Relaxed structures: BaLaCuO4

In BaLaCuO4, one Cu atom in 5 was replaced by Zn or Cd. All runs used one cell of 35 atoms, in which the atoms and the lattice relaxed.

BaLaCuO4 (I4mm), relaxed in r2SCAN:
{"group": "I4mm", "cell": {"a": 3.901, "c": 12.902}, "sites": [["Ba", "2a", 0, 0, 0.9997], ["Cu", "2a", 0, 0, 0.355], ["La", "2a", 0, 0, 0.7197], ["O", "2a", 0, 0, 0.1993], ["O", "2a", 0, 0, 0.5345], ["O", "4b", 0, 0.5, 0.3463]]}

BaLaCuO4 (I4mm), relaxed in PBEsol:
{"group": "I4mm", "cell": {"a": 3.887, "c": 12.67}, "sites": [["Ba", "2a", 0, 0, 0.9995], ["Cu", "2a", 0, 0, 0.3568], ["La", "2a", 0, 0, 0.7199], ["O", "2a", 0, 0, 0.199], ["O", "2a", 0, 0, 0.5328], ["O", "4b", 0, 0.5, 0.3464]]}

BaLaCuO4 (I4mm), relaxed in r2SCAN+SOC:
{"group": "I4mm", "cell": {"a": 3.901, "c": 12.904}, "sites": [["Ba", "2a", 0, 0, 0.9997], ["Cu", "2a", 0, 0, 0.355], ["La", "2a", 0, 0, 0.7197], ["O", "2a", 0, 0, 0.1992], ["O", "2a", 0, 0, 0.5346], ["O", "4b", 0, 0.5, 0.3462]]}

Zn substituting for Cu in BaLaCuO4 (I4mm), 1 in 5, relaxed in r2SCAN:
{"group": "I4", "cell": {"a": 8.714, "c": 13.015}, "sites": [["Ba", "2a", 0, 0, 0.4001], ["Ba", "8c", 0.1002, 0.3023, 0.9], ["Cu", "8c", 0.0995, 0.2985, 0.5473], ["La", "2a", 0, 0, 0.683], ["La", "8c", 0.0992, 0.2967, 0.1802], ["O", "2a", 0, 0, 0.2017], ["O", "2a", 0, 0, 0.8666], ["O", "4b", 0, 0.5, 0.0557], ["O", "8c", 0.0952, 0.798, 0.5547], ["O", "8c", 0.0993, 0.2991, 0.3625], ["O", "8c", 0.1013, 0.2953, 0.702], ["O", "8c", 0.1042, 0.7938, 0.0526], ["Zn", "2a", 0, 0, 0.0364]]}

Zn substituting for Cu in BaLaCuO4 (I4mm), 1 in 5, relaxed in PBEsol:
{"group": "I4", "cell": {"a": 8.693, "c": 12.737}, "sites": [["Ba", "2a", 0, 0, 0.4012], ["Ba", "8c", 0.1, 0.3016, 0.9001], ["Cu", "8c", 0.0996, 0.2988, 0.5445], ["La", "2a", 0, 0, 0.6813], ["La", "8c", 0.0991, 0.297, 0.1802], ["O", "2a", 0, 0, 0.2039], ["O", "2a", 0, 0, 0.8647], ["O", "4b", 0, 0.5, 0.0556], ["O", "8c", 0.0971, 0.7976, 0.5539], ["O", "8c", 0.0992, 0.2996, 0.3665], ["O", "8c", 0.1009, 0.2963, 0.7015], ["O", "8c", 0.1032, 0.7954, 0.053], ["Zn", "2a", 0, 0, 0.0358]]}

Zn substituting for Cu in BaLaCuO4 (I4mm), 1 in 5, relaxed in r2SCAN+SOC:
{"group": "I4", "cell": {"a": 8.713, "c": 13.02}, "sites": [["Ba", "2a", 0, 0, 0.4001], ["Ba", "8c", 0.1003, 0.3024, 0.9], ["Cu", "8c", 0.0995, 0.2985, 0.5474], ["La", "2a", 0, 0, 0.6831], ["La", "8c", 0.0992, 0.2966, 0.1802], ["O", "2a", 0, 0, 0.2016], ["O", "2a", 0, 0, 0.8667], ["O", "4b", 0, 0.5, 0.0558], ["O", "8c", 0.0952, 0.7981, 0.5547], ["O", "8c", 0.0993, 0.2991, 0.3623], ["O", "8c", 0.1013, 0.2952, 0.7021], ["O", "8c", 0.1042, 0.7937, 0.0526], ["Zn", "2a", 0, 0, 0.0363]]}

Cd substituting for Cu in BaLaCuO4 (I4mm), 1 in 5, relaxed in r2SCAN:
{"group": "I4", "cell": {"a": 8.746, "c": 13.298}, "sites": [["Ba", "2a", 0, 0, 0.3986], ["Ba", "8c", 0.103, 0.3072, 0.899], ["Cd", "2a", 0, 0, 0.0305], ["Cu", "8c", 0.095, 0.2971, 0.5524], ["La", "2a", 0, 0, 0.6834], ["La", "8c", 0.1017, 0.2991, 0.1809], ["O", "2a", 0, 0, 0.2026], ["O", "2a", 0, 0, 0.8614], ["O", "4b", 0, 0.5, 0.0561], ["O", "8c", 0.0947, 0.2939, 0.7052], ["O", "8c", 0.0954, 0.8002, 0.5553], ["O", "8c", 0.0983, 0.2993, 0.3542], ["O", "8c", 0.1089, 0.7817, 0.055]]}

Cd substituting for Cu in BaLaCuO4 (I4mm), 1 in 5, relaxed in PBEsol:
{"group": "I4", "cell": {"a": 8.744, "c": 12.919}, "sites": [["Ba", "2a", 0, 0, 0.3997], ["Ba", "8c", 0.1021, 0.3057, 0.8995], ["Cd", "2a", 0, 0, 0.0316], ["Cu", "8c", 0.095, 0.2973, 0.5478], ["La", "2a", 0, 0, 0.6808], ["La", "8c", 0.102, 0.3008, 0.1806], ["O", "2a", 0, 0, 0.2055], ["O", "2a", 0, 0, 0.8594], ["O", "4b", 0, 0.5, 0.0556], ["O", "8c", 0.0924, 0.2945, 0.7041], ["O", "8c", 0.0975, 0.7995, 0.5536], ["O", "8c", 0.098, 0.3002, 0.3605], ["O", "8c", 0.1078, 0.7836, 0.056]]}

Cd substituting for Cu in BaLaCuO4 (I4mm), 1 in 5, relaxed in r2SCAN+SOC:
{"group": "I4", "cell": {"a": 8.747, "c": 13.293}, "sites": [["Ba", "2a", 0, 0, 0.3986], ["Ba", "8c", 0.1029, 0.3071, 0.8989], ["Cd", "2a", 0, 0, 0.0305], ["Cu", "8c", 0.095, 0.2971, 0.5523], ["La", "2a", 0, 0, 0.6833], ["La", "8c", 0.1017, 0.2991, 0.1808], ["O", "2a", 0, 0, 0.2027], ["O", "2a", 0, 0, 0.8613], ["O", "4b", 0, 0.5, 0.0561], ["O", "8c", 0.0948, 0.2938, 0.7052], ["O", "8c", 0.0954, 0.8001, 0.5553], ["O", "8c", 0.0983, 0.2993, 0.3543], ["O", "8c", 0.1089, 0.7818, 0.0551]]}
